Crystal record: Pt7Cu3 (C2)

Pt7Cu3 was built from Au7Cu3 (C2; itself made from Au by substitution) by replacing Au by Pt.

The geometry is from PBE (GPAW, 550 eV cutoff) under symmetry constraints. Values from the machine-learned potential PET-OMat-S follow a separate relaxation.

Computing times, on virtual CPUs of a shared server
Method | k-points | One run
PBE (GPAW) | 8×8×5 | 3.1 min on 8 CPUs
r2SCAN (VASP) | 8×8×5 | not given
PET-OMat-S | n/a | under 1 s on 1 CPU
One run is the wall time to compute the 10-atom cell from scratch, at fixed geometry with those k-points, plus any analysis of its bands, orbitals and charges, which differs between methods.

The density of states is a broadened average over interpolated bands, and can be 20% or more from the value at the Fermi level itself.

The crystal is monoclinic (C2). Its primitive cell in extended XYZ format, in Å:
10
Lattice="-2.3742 -1.8184 4.3811 2.3742 -1.8184 4.3811 0 7.1305 -0.0637" pbc="T T T"
Cu -0.648 -1.818 4.381
Cu 1.737 -0.787 5.246
Cu 1.737 4.281 3.453
Pt 0.161 5.732 1.666
Pt 0.161 -2.238 7.033
Pt 0.166 0.651 3.512
Pt -0.637 0.25 6.101
Pt -2.207 1.747 4.349
Pt -0.637 3.244 2.597
Pt 0.166 2.843 5.187

Property | Method and value
Formation energy (eV/atom) | PBE gives −0.054, PET-OMat-S gives −0.072
Volume per atom (Å³) | PBE gives 14.78, PET-OMat-S gives 14.67
Bulk modulus (GPa) | PET-OMat-S gives 211
Density of states at E_F (states/eV per atom) | PBE gives 1.20

It has no band gap in PBE, and the states at the Fermi level are mainly Pt d.

At 0 K, PET-OMat-S finds no imaginary vibration in a supercell of 80 atoms.